Relaxed structures: KLaIn2Cl6

In KLaIn2Cl6, one Cl atom in 18 (site 2 of 2) was replaced by S, Se or Br. All runs used one cell of 30 atoms, in which the atoms and the lattice relaxed.

S substituting for Cl (site 2 of 2) in KLaIn2Cl6 (R3), 1 in 18, spin-polarized, relaxed in PBEsol:
30
Lattice="-7.6664 -0.004 -0.017 3.8298 -6.5782 0.0197 0.0435 -0.0345 19.8504" pbc="T T T"
In -0.005 -4.408 0.824
Cl -4.682 -4.448 2.096
Cl -1.489 -1.804 2.071
Cl -5.384 -0.378 2.083
La -3.836 -2.205 3.439
In -0.005 -0.016 4.146
Cl -2.686 -3.953 5.277
Cl -5.916 -2.33 5.306
Cl -2.896 -0.346 5.3
K -0.026 -4.391 6.707
In -3.875 -2.175 7.509
Cl -1.516 -6.232 8.723
Cl -0.88 -2.244 8.827
Cl 2.243 -4.67 8.925
La -3.789 -6.594 10.212
In 0.162 -4.099 10.852
Cl -2.408 -4.795 11.9
Cl 1.682 -6.224 12.02
S 0.852 -1.985 12.041
K -3.795 -2.228 13.058
In 0.109 -0.298 14.157
Cl -5.229 -4.003 15.284
Cl -1.512 -2.6 15.267
Cl -4.609 -0.153 15.261
La 0.066 -4.455 16.589
In -3.807 -2.282 17.349
Cl -2.014 -4.592 18.448
Cl 0.959 -2.577 18.445
Cl 1.213 -6.165 18.458
K 0.042 -0.042 19.835

Se substituting for Cl (site 2 of 2) in KLaIn2Cl6 (R3), 1 in 18, spin-polarized, relaxed in PBEsol:
30
Lattice="-7.6211 0.0358 -0.0053 3.8413 -6.6786 0.028 0.0113 -0.0772 19.8261" pbc="T T T"
In 0.011 -4.443 0.849
Cl -4.618 -4.474 2.087
Cl -1.463 -1.806 2.094
Cl -5.334 -0.367 2.08
La -3.824 -2.217 3.44
In 3.83 -6.682 4.161
Cl -2.716 -3.951 5.328
Cl -5.924 -2.301 5.275
Cl -2.881 -0.353 5.299
K -0.009 -4.458 6.644
In -3.848 -2.175 7.514
Cl -0.861 -2.233 8.681
Cl -1.425 -6.215 8.806
Cl 2.264 -4.809 8.83
La -0.01 -0.042 10.142
In 0.1 -4.318 10.747
Cl 1.616 -6.398 11.92
Cl -2.464 -4.933 11.939
Se 0.801 -2.123 12.071
K -3.686 -2.3 13.112
In 0.108 -0.266 14.165
Cl -5.142 -4.078 15.347
Cl -4.598 -0.158 15.265
Cl -1.475 -2.612 15.352
La 0.072 -4.542 16.593
In -3.771 -2.309 17.392
Cl -2.03 -4.675 18.426
Cl 1.192 -6.241 18.49
Cl 0.948 -2.665 18.464
K 0.018 -0.098 19.805

Br substituting for Cl (site 2 of 2) in KLaIn2Cl6 (R3), 1 in 18, relaxed in PBEsol:
30
Lattice="-7.8365 0.0068 -0.0376 3.9242 -6.7251 0.0146 0.096 0.0125 19.4183" pbc="T T T"
In 0.015 -4.469 0.969
Cl -4.733 -4.509 2.014
Cl -1.521 -1.791 2.016
Cl -5.507 -0.38 2.007
La -3.916 -2.218 3.312
In 3.921 -6.715 4.088
Cl -2.794 -3.992 5.15
Cl -6.006 -2.305 5.162
Cl -2.942 -0.373 5.164
K -0.019 -4.455 6.373
In -3.93 -2.23 7.367
Cl -1.572 -6.309 8.38
Cl 2.326 -4.915 8.436
Cl -0.847 -2.287 8.509
La 3.911 -6.709 9.78
In 0.003 -4.559 10.468
Cl -2.902 -4.86 11.576
Br -6.601 -1.873 11.641
Cl -2.026 -0.04 11.691
K -3.714 -2.245 12.964
In -3.797 -6.685 13.855
Cl -5.299 -4.03 15.014
Cl -1.423 -2.583 15.039
Cl -4.634 -0.015 15.008
La 0.133 -4.462 16.331
In -3.804 -2.218 17.056
Cl 1.235 -6.233 18.182
Cl -1.963 -4.53 18.173
Cl 1.114 -2.617 18.183
K -3.807 -6.69 19.34
